Trigonal Fe3SnGe from first principles

The starting structure is a calculated one, made by putting other elements into a structure from the Materials Project or the Crystallography Open Database and relaxing it with the learned potential PET-OMat.

Method
The geometry is from PBEsol (our DFT code, 420 eV cutoff) under symmetry constraints. Single-point runs followed with MS-B86bl (VASP). Values from the machine-learned potential PET-OMat-S and r2SCAN (our DFT code) follow a separate relaxation.

Computing times, on virtual CPUs of a shared AMD EPYC server
Method | k-points | One run
PBEsol (our DFT code) | 7×7×7 | 88 s on 1 CPU
r2SCAN (our DFT code) | 7×7×7 | 78 s on 1 CPU
MS-B86bl (VASP) | 7×7×7 | not given
PET-OMat-S | n/a | under 1 s on 1 CPU
PBEsol+DMFT (w2dynamics) | 8×8×8 | not given
One run is the wall time to compute the 10-atom cell from scratch, at fixed geometry with those k-points, plus any analysis of its bands, orbitals and charges, which differs between methods. DMFT's k-points and times are for primitive cells, which can have fewer atoms, and one run covers its bands and all the iterations of its loop.

MS-B86bl is a meta-GGA “made simple”, meant for molecules on metals. The density of states is a broadened average over interpolated bands, and can be 20% or more from the value at the Fermi level itself. Bulk Fe3SnGe was computed with parallel spins. At its relaxed geometry under PBEsol, the lower of two antiparallel starts ends within 15 meV per magnetic atom, so the true order is left open.

Structure
data_Fe3SnGe
_symmetry_space_group_name_H-M 'R-3m'
_symmetry_Int_Tables_number 166
_cell_length_a 5.022
_cell_length_b 5.022
_cell_length_c 19.795
_cell_angle_alpha 90
_cell_angle_beta 90
_cell_angle_gamma 120
loop_
_atom_site_label
_atom_site_fract_x
_atom_site_fract_y
_atom_site_fract_z
Fe1 0.0076 0.5038 0.1135
Ge1 0 0 0.117
Sn1 0 0 0.3317

Stability
At 0 K, PBEsol finds no imaginary vibration at the zone centre.

Properties
Property | Method and value
Formation energy (eV/atom) | PBEsol gives −0.122, PET-OMat-S gives −0.058
Spin moment per atom (μB) | PBEsol gives 1.13, r2SCAN gives 1.43, MS-B86bl gives 1.20
Volume per atom (Å³) | PBEsol gives 14.41, PET-OMat-S gives 15.09
Bulk modulus (GPa) | PBEsol gives 131, PET-OMat-S gives 106
Density of states at E_F (states/eV per atom) | PBEsol gives 0.60, r2SCAN gives 0.58, MS-B86bl gives 0.37
Shear modulus (GPa) | PBEsol gives 72, PET-OMat-S gives 55

It has no band gap in PBEsol, and the states at the Fermi level are mainly Fe d. Dynamical mean-field theory (PBEsol+DMFT in w2dynamics; U = 6.6 eV and J = 0.82 eV on Fe d) describes the paramagnet at 600 K. Such results depend on U and J. The paramagnet is a metal whose quasiparticles are damped, so its mass enhancement is rough. It has a mass enhancement of 3.4 and unscreened d moments of up to 1.4 μB.